Relaxed structures: YSc3Al4Ge4

In YSc3Al4Ge4, every Ge atom was replaced by Si, Sn or Pb. Each began in the structure of YSc3Al4Ge4, and the atoms and the lattice relaxed within its symmetry.

YSc3Al4Ge4 (Cm), relaxed in r2SCAN-L (VASP):
{"group": "Cm", "cell": {"a": 7.871, "b": 11.134, "c": 5.418, "beta": 111.33}, "sites": [["Al", "4b", 0.3736, 0.1265, 0.9996], ["Al", "4b", 0.375, 0.3748, 0.9937], ["Ge", "2a", 0.0602, 0.5, 0.7736], ["Ge", "2a", 0.076, 0, 0.7736], ["Ge", "4b", 0.1824, 0.2463, 0.2293], ["Sc", "2a", 0.2162, 0, 0.3662], ["Sc", "4b", 0.0326, 0.2507, 0.631], ["Y", "2a", 0.2204, 0.5, 0.3793]]}

YSc3Al4Ge4 (Cm), relaxed in HSE06 (our DFT code):
{"group": "Cm", "cell": {"a": 7.912, "b": 11.166, "c": 5.41, "beta": 111.48}, "sites": [["Al", "4b", 0.3732, 0.1264, 0.9995], ["Al", "4b", 0.3754, 0.3747, 0.9941], ["Ge", "2a", 0.0622, 0.5, 0.7769], ["Ge", "2a", 0.0759, 0, 0.7768], ["Ge", "4b", 0.1815, 0.2462, 0.2266], ["Sc", "2a", 0.2178, 0, 0.3716], ["Sc", "4b", 0.0313, 0.2507, 0.6263], ["Y", "2a", 0.221, 0.5, 0.3816]]}

YSc3Al4Si4 (Cm), relaxed in PBEsol (our DFT code):
{"group": "Cm", "cell": {"a": 7.812, "b": 11.02, "c": 5.257, "beta": 111.81}, "sites": [["Al", "4b", 0.3738, 0.1263, 0.9986], ["Al", "4b", 0.3749, 0.3743, 0.9953], ["Sc", "2a", 0.2214, 0, 0.3872], ["Sc", "4b", 0.0279, 0.2502, 0.6124], ["Si", "2a", 0.0668, 0.5, 0.7901], ["Si", "2a", 0.0787, 0, 0.7942], ["Si", "4b", 0.1778, 0.2464, 0.2114], ["Y", "2a", 0.224, 0.5, 0.393]]}

YSc3Al4Si4 (Cm), relaxed in r2SCAN-L (VASP):
{"group": "Cm", "cell": {"a": 7.777, "b": 11.028, "c": 5.309, "beta": 111.48}, "sites": [["Al", "4b", 0.3738, 0.1261, 0.9988], ["Al", "4b", 0.375, 0.3744, 0.995], ["Sc", "2a", 0.2206, 0, 0.3824], ["Sc", "4b", 0.0287, 0.2503, 0.6165], ["Si", "2a", 0.0662, 0.5, 0.7893], ["Si", "2a", 0.0786, 0, 0.7918], ["Si", "4b", 0.1781, 0.2463, 0.2127], ["Y", "2a", 0.2233, 0.5, 0.3907]]}

YSc3Al4Si4 (Cm), relaxed in HSE06 (our DFT code):
{"group": "Cm", "cell": {"a": 7.821, "b": 11.071, "c": 5.309, "beta": 111.61}, "sites": [["Al", "4b", 0.3737, 0.1262, 0.9989], ["Al", "4b", 0.3751, 0.3744, 0.9953], ["Sc", "2a", 0.2213, 0, 0.3855], ["Sc", "4b", 0.0281, 0.2503, 0.6137], ["Si", "2a", 0.0669, 0.5, 0.7908], ["Si", "2a", 0.0787, 0, 0.7935], ["Si", "4b", 0.1778, 0.2465, 0.2111], ["Y", "2a", 0.2238, 0.5, 0.3923]]}

YSc3Al4Sn4 (Cm), relaxed in PBEsol (our DFT code):
{"group": "Cm", "cell": {"a": 8.228, "b": 11.685, "c": 5.705, "beta": 111.1}, "sites": [["Al", "4b", 0.3727, 0.376, 0.987], ["Al", "4b", 0.3752, 0.1283, 0.0031], ["Sc", "2a", 0.2033, 0, 0.3175], ["Sc", "4b", 0.0441, 0.2508, 0.6768], ["Sn", "2a", 0.0483, 0.5, 0.7385], ["Sn", "2a", 0.0709, 0, 0.7386], ["Sn", "4b", 0.1911, 0.2457, 0.2656], ["Y", "2a", 0.2115, 0.5, 0.3404]]}

YSc3Al4Sn4 (Cm), relaxed in HSE06 (our DFT code):
{"group": "Cm", "cell": {"a": 8.271, "b": 11.755, "c": 5.769, "beta": 111.0}, "sites": [["Al", "4b", 0.3732, 0.376, 0.9885], ["Al", "4b", 0.3749, 0.128, 0.0025], ["Sc", "2a", 0.2049, 0, 0.3238], ["Sc", "4b", 0.0426, 0.2508, 0.6707], ["Sn", "2a", 0.0508, 0.5, 0.7457], ["Sn", "2a", 0.0717, 0, 0.7449], ["Sn", "4b", 0.1892, 0.2457, 0.2581], ["Y", "2a", 0.2127, 0.5, 0.3462]]}

YSc3Al4Pb4 (Cm), relaxed in PBEsol (our DFT code):
{"group": "Cm", "cell": {"a": 8.291, "b": 11.83, "c": 5.872, "beta": 110.65}, "sites": [["Al", "4b", 0.3749, 0.1286, 0.9966], ["Al", "4b", 0.3775, 0.3762, 0.0143], ["Pb", "2a", 0.1837, 0.5, 0.2871], ["Pb", "2a", 0.2098, 0, 0.286], ["Pb", "4b", 0.0525, 0.2548, 0.709], ["Sc", "2a", 0.0544, 0.5, 0.7133], ["Sc", "4b", 0.1986, 0.2492, 0.2946], ["Y", "2a", 0.0448, 0, 0.6845]]}

YSc3Al4Pb4 (Cm), relaxed in HSE06 (our DFT code):
{"group": "Cm", "cell": {"a": 8.32, "b": 11.873, "c": 5.949, "beta": 110.38}, "sites": [["Al", "4b", 0.3754, 0.1279, 0.9975], ["Al", "4b", 0.3769, 0.376, 0.0126], ["Pb", "2a", 0.1838, 0.5, 0.2819], ["Pb", "2a", 0.2068, 0, 0.2799], ["Pb", "4b", 0.0541, 0.2549, 0.7157], ["Sc", "2a", 0.0529, 0.5, 0.7079], ["Sc", "4b", 0.1997, 0.2493, 0.299], ["Y", "2a", 0.0442, 0, 0.6808]]}

YSc3Al4Pb4 (Cm), held on the lattice of YSc3Al4Ge4, relaxed in r2SCAN (our DFT code):
{"group": "Cm", "cell": {"a": 7.893, "b": 11.165, "c": 5.415, "beta": 111.39}, "sites": [["Al", "4b", 0.3719, 0.3761, 0.9853], ["Al", "4b", 0.376, 0.1289, 0.005], ["Pb", "2a", 0.0424, 0.5, 0.7228], ["Pb", "2a", 0.0692, 0, 0.7231], ["Pb", "4b", 0.1952, 0.2454, 0.2822], ["Sc", "2a", 0.2004, 0, 0.3069], ["Sc", "4b", 0.0462, 0.2507, 0.6849], ["Y", "2a", 0.2097, 0.5, 0.3322]]}

YSc3Al4Pb4 (Cm), held on the lattice of YSc3Al4Ge4, relaxed in PBEsol (our DFT code):
{"group": "Cm", "cell": {"a": 7.888, "b": 11.111, "c": 5.352, "beta": 111.64}, "sites": [["Al", "4b", 0.3713, 0.3763, 0.9837], ["Al", "4b", 0.3766, 0.1291, 0.0066], ["Pb", "2a", 0.039, 0.5, 0.7142], ["Pb", "2a", 0.0684, 0, 0.7147], ["Pb", "4b", 0.1973, 0.2453, 0.2911], ["Sc", "2a", 0.1978, 0, 0.2978], ["Sc", "4b", 0.048, 0.2507, 0.6924], ["Y", "2a", 0.2084, 0.5, 0.3257]]}

YSc3Al4Pb4 (Cm), held on the lattice of YSc3Al4Ge4, relaxed in r2SCAN-L (VASP):
{"group": "Cm", "cell": {"a": 7.869, "b": 11.134, "c": 5.419, "beta": 111.33}, "sites": [["Al", "4b", 0.3715, 0.3766, 0.9835], ["Al", "4b", 0.3762, 0.1294, 0.0062], ["Pb", "2a", 0.039, 0.5, 0.7164], ["Pb", "2a", 0.0689, 0, 0.7154], ["Pb", "4b", 0.1969, 0.2453, 0.2895], ["Sc", "2a", 0.1977, 0, 0.2958], ["Sc", "4b", 0.0487, 0.2507, 0.6944], ["Y", "2a", 0.2078, 0.5, 0.3252]]}

YSc3Al4Pb4 (Cm), held on the lattice of YSc3Al4Ge4, relaxed in HSE06 (our DFT code):
{"group": "Cm", "cell": {"a": 7.912, "b": 11.166, "c": 5.41, "beta": 111.47}, "sites": [["Al", "4b", 0.372, 0.3761, 0.9859], ["Al", "4b", 0.376, 0.1287, 0.0051], ["Pb", "2a", 0.0425, 0.5, 0.7225], ["Pb", "2a", 0.0687, 0, 0.7226], ["Pb", "4b", 0.1953, 0.2455, 0.2822], ["Sc", "2a", 0.2003, 0, 0.3069], ["Sc", "4b", 0.0462, 0.2507, 0.6849], ["Y", "2a", 0.2095, 0.5, 0.3318]]}
